Relaxed structures: NbRu2Al

Films of NbRu2Al with (110) faces were cut to different thicknesses. Each has the bulk's composition, and bare surfaces. The in-plane lattice was held at the bulk's, and all atoms relaxed.

The (110) surface of NbRu2Al (P4/mmm), 11.0 Å film, relaxed in PBE (Quantum ESPRESSO):
20
Lattice="6.1043 0 0 0 4.4025 0 0 0 21.8028" pbc="T T F"
Al 0 2.201 6.422
Nb 3.052 2.201 6.419
Ru 1.474 0 6.667
Ru 4.63 0 6.667
Nb 3.052 0 8.635
Ru 1.508 2.201 8.709
Ru 4.596 2.201 8.709
Al 0 0 8.762
Ru 1.5 0 10.901
Ru 4.605 0 10.901
Al 0 2.201 10.901
Nb 3.052 2.201 10.901
Al 0 0 13.041
Ru 1.508 2.201 13.093
Ru 4.596 2.201 13.093
Nb 3.052 0 13.168
Ru 1.474 0 15.136
Ru 4.63 0 15.136
Al 0 2.201 15.381
Nb 3.052 2.201 15.384
